Relaxed structures: KH2PO3Te

In KH2PO3Te, every K atom was replaced by Na, Rb or Cs. Each began in the structure of KH2PO3Te, and the atoms and the lattice relaxed within its symmetry.

RbH2PO3Te (Cm), held on the lattice of KH2PO3Te, relaxed in PBEsol (VASP):
{"group": "Cm", "cell": {"a": 6.662, "b": 6.382, "c": 6.429, "beta": 107.87}, "sites": [["H", "4b", 0.4832, 0.3129, 0.8054], ["O", "2a", 0.3909, 0.5, 0.8723], ["O", "4b", 0.0486, 0.3042, 0.7298], ["P", "2a", 0.1585, 0.5, 0.872], ["Rb", "2a", 0.1578, 0, 0.4296], ["Te", "2a", 0.095, 0.5, 0.2137]]}
